Relaxed structures: FeIr3

In FeIr3, every Fe atom was replaced by Co or Ru. Each began in the structure of FeIr3, and the atoms and the lattice relaxed within its symmetry.

FeIr3 (Pm-3m), spin-polarized, relaxed in r2SCAN (VASP):
{"group": "Pm-3m", "cell": {"a": 3.817}, "sites": [["Fe", "1a", 0, 0, 0], ["Ir", "3c", 0, 0.5, 0.5]]}

FeIr3 (Pm-3m), spin-polarized, relaxed in WC (Quantum ESPRESSO):
{"group": "Pm-3m", "cell": {"a": 3.792}, "sites": [["Fe", "1a", 0, 0, 0], ["Ir", "3c", 0, 0.5, 0.5]]}

FeIr3 (Pm-3m), spin-polarized, relaxed in MS-B86bl (VASP):
{"group": "Pm-3m", "cell": {"a": 3.786}, "sites": [["Fe", "1a", 0, 0, 0], ["Ir", "3c", 0, 0.5, 0.5]]}

FeIr3 (Pm-3m), spin-polarized, relaxed in HSE06 (VASP):
{"group": "Pm-3m", "cell": {"a": 3.816}, "sites": [["Fe", "1a", 0, 0, 0], ["Ir", "3c", 0, 0.5, 0.5]]}

FeIr3 (Pm-3m), spin-polarized, relaxed in vdW-DF (SIESTA):
{"group": "Pm-3m", "cell": {"a": 3.879}, "sites": [["Fe", "1a", 0, 0, 0], ["Ir", "3c", 0, 0.5, 0.5]]}

CoIr3 (Pm-3m), relaxed in r2SCAN (VASP):
{"group": "Pm-3m", "cell": {"a": 3.767}, "sites": [["Co", "1a", 0, 0, 0], ["Ir", "3c", 0, 0.5, 0.5]]}

CoIr3 (Pm-3m), relaxed in MS-B86bl (VASP):
{"group": "Pm-3m", "cell": {"a": 3.742}, "sites": [["Co", "1a", 0, 0, 0], ["Ir", "3c", 0, 0.5, 0.5]]}

CoIr3 (Pm-3m), relaxed in MS2 (VASP):
{"group": "Pm-3m", "cell": {"a": 3.74}, "sites": [["Co", "1a", 0, 0, 0], ["Ir", "3c", 0, 0.5, 0.5]]}

RuIr3 (Pm-3m), relaxed in r2SCAN (VASP):
{"group": "Pm-3m", "cell": {"a": 3.835}, "sites": [["Ir", "3c", 0, 0.5, 0.5], ["Ru", "1a", 0, 0, 0]]}

RuIr3 (Pm-3m), relaxed in WC (Quantum ESPRESSO):
{"group": "Pm-3m", "cell": {"a": 3.824}, "sites": [["Ir", "3c", 0, 0.5, 0.5], ["Ru", "1a", 0, 0, 0]]}

RuIr3 (Pm-3m), relaxed in MS-B86bl (VASP):
{"group": "Pm-3m", "cell": {"a": 3.809}, "sites": [["Ir", "3c", 0, 0.5, 0.5], ["Ru", "1a", 0, 0, 0]]}

RuIr3 (Pm-3m), relaxed in MS2 (VASP):
{"group": "Pm-3m", "cell": {"a": 3.81}, "sites": [["Ir", "3c", 0, 0.5, 0.5], ["Ru", "1a", 0, 0, 0]]}

RuIr3 (Pm-3m), relaxed in HSE06 (VASP):
{"group": "Pm-3m", "cell": {"a": 3.811}, "sites": [["Ir", "3c", 0, 0.5, 0.5], ["Ru", "1a", 0, 0, 0]]}

RuIr3 (Pm-3m), relaxed in vdW-DF (SIESTA):
{"group": "Pm-3m", "cell": {"a": 3.9}, "sites": [["Ir", "3c", 0, 0.5, 0.5], ["Ru", "1a", 0, 0, 0]]}

RuIr3 (Pm-3m), held on the lattice of FeIr3, relaxed in r2SCAN (VASP):
{"group": "Pm-3m", "cell": {"a": 3.817}, "sites": [["Ir", "3c", 0, 0.5, 0.5], ["Ru", "1a", 0, 0, 0]]}

RuIr3 (Pm-3m), held on the lattice of FeIr3, relaxed in PBEsol (VASP):
{"group": "Pm-3m", "cell": {"a": 3.749}, "sites": [["Ir", "3c", 0, 0.5, 0.5], ["Ru", "1a", 0, 0, 0]]}

RuIr3 (Pm-3m), held on the lattice of FeIr3, relaxed in MS-B86bl (VASP):
{"group": "Pm-3m", "cell": {"a": 3.787}, "sites": [["Ir", "3c", 0, 0.5, 0.5], ["Ru", "1a", 0, 0, 0]]}

RuIr3 (Pm-3m), held on the lattice of FeIr3, relaxed in MS2 (VASP):
{"group": "Pm-3m", "cell": {"a": 3.782}, "sites": [["Ir", "3c", 0, 0.5, 0.5], ["Ru", "1a", 0, 0, 0]]}

RuIr3 (Pm-3m), held on the lattice of FeIr3, relaxed in HSE06 (VASP):
{"group": "Pm-3m", "cell": {"a": 3.816}, "sites": [["Ir", "3c", 0, 0.5, 0.5], ["Ru", "1a", 0, 0, 0]]}
